Relaxed structures: NiAl3

Films of NiAl3 with (11-20) faces were cut to different thicknesses. Each has the bulk's composition, and bare surfaces. The in-plane lattice was held at the bulk's, and all atoms relaxed.

The (11-20) surface of NiAl3 (R-3m), 5.7 Å film, relaxed in PBEsol (Quantum ESPRESSO):
16
Lattice="8.3647 0.002 0 -0.9547 4.7975 0 0 0 17.2421" pbc="T T F"
Al 4.182 0.001 6.445
Al 1.595 1.156 6.468
Al 5.815 3.643 6.468
Ni -0.477 2.399 6.854
Ni 0 0 7.827
Al 3.705 2.4 7.837
Al 6.232 1.181 7.913
Al 1.179 3.618 7.913
Al 1.656 1.22 9.329
Al 5.754 3.58 9.329
Al 4.182 0.001 9.405
Ni -0.477 2.399 9.415
Ni 0 0 10.388
Al 6.292 1.245 10.774
Al 3.705 2.4 10.797
Al 1.118 3.555 10.774

The (11-20) surface of NiAl3 (R-3m), 7.1 Å film, relaxed in PBEsol (Quantum ESPRESSO):
20
Lattice="8.3647 0.002 0 -0.9547 4.7975 0 0 0 18.6561" pbc="T T F"
Al 4.182 0.001 6.524
Al 1.592 1.168 6.502
Al 5.818 3.632 6.502
Ni -0.477 2.399 6.827
Ni 0 0 7.914
Al 6.226 1.2 7.903
Al 3.705 2.4 7.872
Al 1.184 3.599 7.903
Al 4.182 0.001 9.328
Al 1.623 1.197 9.328
Ni -0.477 2.399 9.328
Al 5.787 3.602 9.328
Ni 0 0 10.742
Al 6.226 1.2 10.754
Al 3.705 2.4 10.784
Al 1.184 3.599 10.754
Ni -0.477 2.399 11.829
Al 4.182 0.001 12.132
Al 1.592 1.168 12.154
Al 5.818 3.632 12.154

The (11-20) surface of NiAl3 (R-3m), 8.5 Å film, relaxed in PBEsol (Quantum ESPRESSO):
24
Lattice="8.3647 0.002 0 -0.9547 4.7975 0 0 0 20.0701" pbc="T T F"
Al 1.555 1.168 6.505
Al 5.855 3.631 6.505
Al 4.182 0.001 6.563
Ni -0.477 2.399 6.869
Al 3.705 2.4 7.845
Ni 0 0 7.949
Al 6.239 1.189 7.926
Al 1.171 3.611 7.926
Al 1.626 1.204 9.32
Al 5.784 3.596 9.32
Al 4.182 0.001 9.365
Ni -0.477 2.399 9.406
Ni 0 0 10.664
Al 3.705 2.4 10.705
Al 6.261 1.197 10.751
Al 1.149 3.603 10.751
Al 1.648 1.212 12.144
Ni -0.477 2.399 12.121
Al 5.762 3.588 12.144
Al 4.182 0.001 12.225
Ni 0 0 13.201
Al 3.705 2.4 13.508
Al 6.332 1.233 13.565
Al 1.078 3.567 13.565
